Relaxed structures: Ga4NP2As

In Ga4NP2As, one P atom in 12 (site 2 of 4) was replaced by Si, S or Te. All runs used one cell of 48 atoms, in which the atoms and the lattice relaxed.

Ga4NP2As (Cm), relaxed in r2SCAN:
{"group": "Cm", "cell": {"a": 6.487, "b": 3.745, "c": 24.509, "beta": 95.07}, "sites": [["As", "2a", 0.215, 0, 0.6449], ["As", "2a", 0.348, 0, 0.044], ["Ga", "2a", 0.0018, 0, 0.0053], ["Ga", "2a", 0.1245, 0, 0.3735], ["Ga", "2a", 0.125, 0.5, 0.875], ["Ga", "2a", 0.2482, 0, 0.7445], ["Ga", "2a", 0.2579, 0.5, 0.2738], ["Ga", "2a", 0.3685, 0.5, 0.6055], ["Ga", "2a", 0.3813, 0, 0.1437], ["Ga", "2a", 0.4916, 0, 0.4747], ["N", "2a", 0.0982, 0, 0.2947], ["N", "2a", 0.4649, 0, 0.3949], ["P", "2a", 0.0929, 0.5, 0.7787], ["P", "2a", 0.2258, 0.5, 0.1774], ["P", "2a", 0.3366, 0.5, 0.51], ["P", "2a", 0.4698, 0.5, 0.9093]]}

Ga4NP2As (Cm), relaxed in PBEsol:
{"group": "Cm", "cell": {"a": 6.47, "b": 3.735, "c": 24.508, "beta": 95.06}, "sites": [["As", "2a", 0.1519, 0.5, 0.9557], ["As", "2a", 0.285, 0.5, 0.3549], ["Ga", "2a", 0.0086, 0.5, 0.5257], ["Ga", "2a", 0.1187, 0.5, 0.8561], ["Ga", "2a", 0.1317, 0, 0.395], ["Ga", "2a", 0.2419, 0, 0.7259], ["Ga", "2a", 0.2518, 0.5, 0.2554], ["Ga", "2a", 0.375, 0, 0.1249], ["Ga", "2a", 0.3755, 0.5, 0.6265], ["Ga", "2a", 0.4983, 0.5, 0.9948], ["N", "2a", 0.0352, 0.5, 0.6054], ["N", "2a", 0.4018, 0.5, 0.7056], ["P", "2a", 0.0302, 0, 0.0906], ["P", "2a", 0.1634, 0, 0.4901], ["P", "2a", 0.2741, 0, 0.8224], ["P", "2a", 0.407, 0, 0.2211]]}

Si substituting for P (site 2 of 4) in Ga4NP2As (Cm), 1 in 12, relaxed in r2SCAN:
48
Lattice="-0.0005 -6.4774 -0.0002 -5.6088 3.2382 0.0004 1.8709 -1.0802 -24.5429" pbc="T T T"
P -3.737 -4.319 -22.347
P 0.001 -4.32 -22.348
P -1.87 -1.08 -22.347
Ga -3.738 -2.16 -21.481
Ga 0.002 -2.16 -21.483
Ga -1.868 1.079 -21.481
P -3.738 -2.16 -19.115
Si 0.001 -2.16 -19.128
P -1.869 1.079 -19.115
Ga 0.001 -6.474 -18.269
Ga -1.872 -3.242 -18.269
Ga -3.734 -0.004 -18.269
As 0 -6.46 -15.824
As -1.885 -3.248 -15.824
As -3.723 -0.01 -15.824
Ga 0.001 -4.304 -14.826
Ga -1.856 -1.088 -14.825
Ga -3.751 2.151 -14.825
P 0 -4.314 -12.497
P -1.866 -1.082 -12.496
P -3.742 2.157 -12.496
Ga -3.739 -2.16 -11.632
Ga 0 -2.159 -11.622
Ga -1.869 1.079 -11.632
N -1.87 -5.397 -9.683
N -3.74 -2.16 -9.683
N 0.001 -2.16 -9.675
Ga 0.002 -6.475 -9.159
Ga -1.871 -3.242 -9.159
Ga -3.741 0.001 -9.159
N 0 -6.475 -7.232
N -1.872 -3.24 -7.232
N -3.737 -0.001 -7.232
Ga -3.737 -4.317 -6.722
Ga -0.001 -4.321 -6.722
Ga -1.873 -1.078 -6.725
P 0 -4.318 -4.366
P -1.87 -1.08 -4.372
P -3.739 2.159 -4.366
Ga -3.737 -2.159 -3.541
Ga -0.002 -2.158 -3.541
Ga -1.869 1.077 -3.541
As -3.733 -2.156 -1.108
As -0.006 -2.156 -1.108
As -1.869 1.072 -1.108
Ga 0.009 -6.472 -0.132
Ga -1.87 -3.25 -0.132
Ga -3.749 0.005 -0.131

Si substituting for P (site 2 of 4) in Ga4NP2As (Cm), 1 in 12, relaxed in PBEsol:
48
Lattice="0.0001 -6.4593 -0.0004 -5.594 3.2297 0.0007 1.867 -1.0779 -24.5365" pbc="T T T"
P -3.726 -4.307 -22.34
P 0.002 -4.309 -22.341
P -1.864 -1.077 -22.34
Ga -3.727 -2.154 -21.471
Ga 0.002 -2.154 -21.477
Ga -1.862 1.075 -21.471
P -3.728 -2.154 -19.112
Si 0.002 -2.154 -19.125
P -1.863 1.076 -19.112
Ga 0.002 -6.455 -18.267
Ga -1.868 -3.234 -18.267
Ga -3.722 -0.004 -18.267
As 0.001 -6.44 -15.826
As -1.881 -3.241 -15.826
As -3.711 -0.011 -15.826
Ga 0.002 -4.29 -14.816
Ga -1.848 -1.086 -14.815
Ga -3.742 2.144 -14.815
P 0.001 -4.302 -12.491
P -1.86 -1.079 -12.491
P -3.732 2.15 -12.49
Ga -3.728 -2.154 -11.624
Ga 0.001 -2.154 -11.613
Ga -1.864 1.076 -11.624
N -3.729 -2.154 -9.674
N 0.001 -2.154 -9.665
N -1.864 1.076 -9.674
Ga 0.002 -6.458 -9.159
Ga -1.865 -3.231 -9.158
Ga -3.729 0 -9.158
N 0.001 -6.457 -7.228
N -1.866 -3.231 -7.228
N -3.728 -0.001 -7.227
Ga -3.727 -4.305 -6.726
Ga 0 -4.308 -6.726
Ga -1.866 -1.076 -6.729
P 0 -4.306 -4.371
P -1.864 -1.077 -4.377
P -3.729 2.153 -4.37
Ga -3.727 -2.152 -3.543
Ga -0.002 -2.152 -3.543
Ga -1.864 1.074 -3.543
As -3.721 -2.149 -1.113
As -0.008 -2.149 -1.114
As -1.865 1.067 -1.113
Ga -5.583 -3.223 -0.125
Ga -1.865 -3.242 -0.126
Ga -3.74 0.006 -0.125

S substituting for P (site 2 of 4) in Ga4NP2As (Cm), 1 in 12, relaxed in r2SCAN:
48
Lattice="-0.0032 -6.4999 0.0017 -5.6244 3.2472 -0.0035 1.8635 -1.0759 -24.4945" pbc="T T T"
P -3.759 -4.321 -22.274
P -0.017 -4.335 -22.273
P -1.901 -1.07 -22.277
Ga -3.766 -2.16 -21.452
Ga -0.018 -2.157 -21.534
Ga -1.89 1.091 -21.452
P -3.755 -2.163 -19.089
S -0.006 -2.164 -19.071
P -1.881 1.082 -19.089
Ga -0.004 -6.442 -18.158
Ga -1.928 -3.28 -18.159
Ga -3.707 -0.027 -18.155
As -1.87 -3.241 -15.768
As -3.769 0.009 -15.766
As -0.005 -0.011 -15.768
Ga -3.748 -4.326 -14.794
Ga -0.008 -4.342 -14.792
Ga -1.889 -1.077 -14.794
P -3.752 -4.333 -12.487
P -0.004 -4.335 -12.485
P -1.88 -1.082 -12.488
Ga -3.753 -2.168 -11.602
Ga -0.002 -2.166 -11.607
Ga -1.876 1.083 -11.602
N -3.753 -2.167 -9.678
N -0.004 -2.165 -9.681
N -1.877 1.082 -9.678
Ga -1.881 -3.247 -9.144
Ga -3.754 0 -9.145
Ga -0.006 0.002 -9.144
N -1.88 -3.248 -7.217
N -3.755 0.001 -7.219
N -0.004 0.001 -7.217
Ga -0.007 -4.33 -6.75
Ga -1.88 -1.082 -6.751
Ga -3.755 2.167 -6.754
P -0.007 -4.33 -4.354
P -1.882 -1.081 -4.354
P -3.755 2.168 -4.357
Ga -1.883 -5.414 -3.559
Ga -3.757 -2.166 -3.56
Ga -0.006 -2.164 -3.56
As -1.881 -5.415 -1.082
As -3.755 -2.168 -1.084
As -0.004 -2.165 -1.084
Ga -1.878 -3.248 -0.161
Ga -3.752 -0.001 -0.165
Ga -0.003 0 -0.161

S substituting for P (site 2 of 4) in Ga4NP2As (Cm), 1 in 12, relaxed in PBEsol:
48
Lattice="-0.0036 -6.4818 0.0017 -5.608 3.2378 -0.0033 1.8584 -1.073 -24.4803" pbc="T T T"
P -3.747 -4.31 -22.267
P -0.016 -4.323 -22.265
P -1.895 -1.067 -22.27
Ga -0.017 -2.152 -21.515
Ga -3.754 -2.155 -21.44
Ga -1.883 1.087 -21.44
P -3.743 -2.157 -19.084
S -0.005 -2.158 -19.065
P -1.875 1.078 -19.084
Ga -0.002 -6.429 -18.151
Ga -1.917 -3.27 -18.152
Ga -3.699 -0.026 -18.148
As -1.867 -3.228 -15.76
As -3.763 0.011 -15.757
As -0.009 -0.011 -15.76
Ga -3.74 -4.311 -14.78
Ga -0.012 -4.329 -14.778
Ga -1.889 -1.071 -14.78
P -3.743 -4.319 -12.475
P -0.006 -4.322 -12.473
P -1.877 -1.078 -12.475
Ga -3.744 -2.161 -11.59
Ga -0.004 -2.159 -11.596
Ga -1.873 1.081 -11.59
N -3.744 -2.16 -9.663
N -0.004 -2.159 -9.667
N -1.873 1.081 -9.663
Ga -1.876 -3.239 -9.141
Ga -3.745 0.001 -9.142
Ga -0.005 0.002 -9.141
N -1.875 -3.239 -7.209
N -3.744 0 -7.211
N -0.004 0.001 -7.209
Ga -3.742 2.16 -6.751
Ga -0.005 -4.319 -6.748
Ga -1.873 -1.08 -6.748
P -0.007 -4.319 -4.358
P -1.875 -1.079 -4.358
P -3.743 2.161 -4.361
Ga -1.877 -5.4 -3.556
Ga -3.745 -2.161 -3.558
Ga -0.005 -2.159 -3.558
As -1.872 -5.401 -1.09
As -3.742 -2.164 -1.092
As 0 -2.161 -1.092
Ga -1.87 -3.24 -0.157
Ga -3.737 -0.004 -0.16
Ga 0 -0.003 -0.157

Te substituting for P (site 2 of 4) in Ga4NP2As (Cm), 1 in 12, relaxed in r2SCAN:
48
Lattice="0.001 -6.5309 0.0061 -5.6574 3.2663 -0.0121 1.846 -1.0658 -24.6285" pbc="T T T"
P -0.053 -4.364 -22.466
P -3.789 -4.302 -22.472
P -1.976 -1.036 -22.472
Ga -0.056 -2.144 -21.865
Ga -3.826 -2.145 -21.597
Ga -1.94 1.121 -21.597
P -3.794 -2.163 -19.197
Te -0.02 -2.165 -19.199
P -1.909 1.102 -19.197
Ga -0.023 -6.285 -18.167
Ga -2.11 -3.367 -18.173
Ga -3.592 -0.103 -18.174
As -0.003 -6.526 -15.782
As -1.891 -3.264 -15.788
As -3.771 0 -15.789
Ga -0.005 -4.358 -14.818
Ga -3.769 -4.347 -14.824
Ga -1.894 -1.083 -14.821
P -0.004 -4.346 -12.51
P -1.886 -1.088 -12.512
P -3.78 2.178 -12.523
Ga -1.891 -5.437 -11.638
Ga -3.778 -2.174 -11.644
Ga -0.004 -2.174 -11.63
N -1.894 -5.43 -9.713
N -3.786 -2.174 -9.719
N -0.003 -2.175 -9.706
Ga 0.002 -6.52 -9.174
Ga -1.894 -3.271 -9.18
Ga -3.79 0.011 -9.186
N -1.9 -3.259 -7.255
N -3.783 0.007 -7.261
N -0.011 -6.521 -7.249
Ga -3.781 -4.345 -6.792
Ga -0.012 -4.349 -6.786
Ga -1.9 -1.08 -6.8
P -0.016 -4.344 -4.389
P -1.902 -1.078 -4.406
P -3.789 2.187 -4.401
Ga -3.786 -2.164 -3.616
Ga -0.021 -2.165 -3.61
Ga -1.904 1.096 -3.616
As -3.777 -2.159 -1.139
As -0.029 -2.16 -1.133
As -1.904 1.085 -1.139
Ga -0.001 -6.51 -0.217
Ga -1.905 -3.274 -0.223
Ga -3.808 0.022 -0.229

Te substituting for P (site 2 of 4) in Ga4NP2As (Cm), 1 in 12, relaxed in PBEsol:
48
Lattice="0.0009 -6.5111 0.0068 -5.6402 3.2564 -0.0136 1.8355 -1.0597 -24.6146" pbc="T T T"
P -0.057 -4.351 -22.459
P -3.779 -4.285 -22.466
P -1.977 -1.029 -22.466
Ga -0.061 -2.135 -21.854
Ga -3.819 -2.136 -21.584
Ga -1.939 1.12 -21.584
P -3.785 -2.154 -19.196
Te -0.023 -2.157 -19.196
P -1.906 1.1 -19.196
Ga -0.026 -6.263 -18.157
Ga -2.108 -3.356 -18.164
Ga -3.583 -0.102 -18.165
As -1.885 -3.252 -15.78
As -3.765 0.004 -15.78
As -0.006 0.003 -15.78
Ga -3.759 -4.33 -14.809
Ga -0.008 -4.346 -14.802
Ga -1.893 -1.077 -14.808
P -0.007 -4.332 -12.496
P -1.883 -1.083 -12.502
P -3.772 2.173 -12.51
Ga -3.769 -2.165 -11.633
Ga -0.008 -2.166 -11.618
Ga -1.889 1.091 -11.633
N -1.891 -5.417 -9.698
N -3.773 -2.164 -9.705
N -0.01 -2.165 -9.692
Ga -0.007 -6.502 -9.171
Ga -1.891 -3.253 -9.177
Ga -3.775 0.009 -9.184
N -3.774 0.009 -7.254
N -0.013 -6.501 -7.241
N -1.895 -3.248 -7.247
Ga -0.013 -4.333 -6.785
Ga -1.894 -1.076 -6.798
Ga -3.774 2.179 -6.799
P -0.017 -4.331 -4.393
P -1.897 -1.075 -4.41
P -3.778 2.181 -4.407
Ga -3.776 -2.157 -3.615
Ga -0.022 -2.158 -3.608
Ga -1.899 1.093 -3.615
As -3.763 -2.152 -1.148
As -0.03 -2.153 -1.14
As -1.897 1.08 -1.148
Ga 0.001 -6.489 -0.212
Ga -1.898 -3.266 -0.219
Ga -3.797 0.022 -0.226
